Monoclinic Ba3SrGe2Te8 from first principles

This crystal was modelled from Ba2GeSe4 (P21/m) by replacing 25% of the Ba by Sr in an ordered pattern, then replacing Se by Te.

Method
r2SCAN: meta-GGA DFT (our DFT code), gave the structure
HSE06: hybrid DFT (VASP), at the r2SCAN geometry
PBEsol: plane-wave DFT (our DFT code), relaxed for itself

Computing times, on virtual CPUs of a shared AMD EPYC server
Method | k-points | One run
r2SCAN (our DFT code) | 4×4×3 | 2.9 min on 2 CPUs
PBEsol (our DFT code) | 4×4×3 | 2.6 min on 1 CPU
r2SCAN+D3(BJ)-ATM (our DFT code) | 4×4×3 | 2.9 min on 2 CPUs
B3LYP (our DFT code) | 2×2×2 | 2 min on 2 CPUs
HSE06 (VASP) | 2×2×2 | not given
One run is the wall time to compute the 14-atom cell from scratch, at fixed geometry with those k-points, plus any analysis of its bands, orbitals and charges, which differs between methods.

A machine-learned potential finds that this structure, once disturbed, distorts and gains at least 8 meV per atom. Spin-orbit coupling is left out of the properties listed below, though the crystal holds Te.

Properties
Property | r2SCAN | HSE06 | PBEsol
Band gap (eV) | 0.79 | 1.18 | 0.23
Formation energy (eV/atom) | −1.215 | n/a | −1.001
Volume per atom (Å³) | 38.17 | n/a | 35.87
Harmonic-mean electron mass (m_e) | 0.518 | n/a | n/a

In r2SCAN the gap is indirect; the valence edge is mainly Te p; the conduction edge is mainly Te p and Ge s. The hybrid B3LYP in our DFT code disagrees on the band gap, giving 1.56 eV.

Stability
At 0 K, r2SCAN finds it unstable, with imaginary vibration at the zone centre (down to 34i cm⁻¹).

Structure
The crystal is monoclinic (Pm). Its primitive cell in fractional coordinates:
a, b, c = 7.73, 7.693, 9.438 Å; α, β, γ = 90°, 107.79°, 90°
Ge 0.7804 0.25 0.1944
Ge 0.2213 0.75 0.8067
Te 0.5912 0.25 0.3782
Te 0.3959 0.75 0.6103
Te 0.59 0.25 0.9174
Te 0.3952 0.75 0.0879
Te 0.0059 0.5055 0.2515
Te 0.0028 0.4882 0.7504
Te 0.0028 0.0118 0.7504
Te 0.0059 0.9945 0.2515
Sr 0.238 0.25 0.0604
Ba 0.7599 0.75 0.9394
Ba 0.2587 0.25 0.5636
Ba 0.752 0.75 0.4378